Relaxed structures: Mn2P

In Mn2P, one P atom in 9 (site 1 of 2) was replaced by B, S or Te. All runs used one cell of 27 atoms, in which the atoms and the lattice relaxed.

B substituting for P (site 1 of 2) in Mn2P (P-62m), 1 in 9, spin-polarized, relaxed in PBE:
{"group": "R3", "cell": {"a": 10.441, "c": 9.721}, "sites": [["B", "3a", 0, 0, 0.3348], ["Mn", "9b", 0.0633, 0.8786, 0.1751], ["Mn", "9b", 0.0644, 0.8776, 0.4929], ["Mn", "9b", 0.0673, 0.8665, 0.8327], ["Mn", "9b", 0.1703, 0.4159, 0.3325], ["Mn", "9b", 0.1715, 0.4188, 0.6642], ["Mn", "9b", 0.1727, 0.4216, 0.0026], ["P", "3a", 0, 0, 0.6679], ["P", "3a", 0, 0, 0.9979], ["P", "9b", 0.0002, 0.666, 0.6667], ["P", "9b", 0.0025, 0.3347, 0.8331]]}

S substituting for P (site 1 of 2) in Mn2P (P-62m), 1 in 9, spin-polarized, relaxed in PBE:
{"group": "R3", "cell": {"a": 10.522, "c": 9.8}, "sites": [["Mn", "9b", 0.0668, 0.8664, 0.4998], ["Mn", "9b", 0.0673, 0.8619, 0.8305], ["Mn", "9b", 0.0675, 0.8628, 0.1695], ["Mn", "9b", 0.1706, 0.4183, 0.3329], ["Mn", "9b", 0.1707, 0.4191, 0.0005], ["Mn", "9b", 0.173, 0.4237, 0.6667], ["P", "3a", 0, 0, 0.3341], ["P", "3a", 0, 0, 0.6662], ["P", "9b", 0.0002, 0.6678, 0], ["P", "9b", 0.0003, 0.3325, 0.8334], ["S", "3a", 0, 0, 0]]}

Te substituting for P (site 1 of 2) in Mn2P (P-62m), 1 in 9, spin-polarized, relaxed in PBE:
{"group": "R3", "cell": {"a": 10.676, "c": 9.873}, "sites": [["Mn", "9b", 0.0652, 0.869, 0.834], ["Mn", "9b", 0.0703, 0.8512, 0.5059], ["Mn", "9b", 0.0706, 0.8557, 0.1606], ["Mn", "9b", 0.1639, 0.4044, 0.9947], ["Mn", "9b", 0.1719, 0.4219, 0.3306], ["Mn", "9b", 0.1721, 0.4203, 0.6729], ["P", "3a", 0, 0, 0.0018], ["P", "3a", 0, 0, 0.6654], ["P", "9b", 0.0014, 0.6668, 0.3343], ["P", "9b", 0.0054, 0.3339, 0.4992], ["Te", "3a", 0, 0, 0.3359]]}
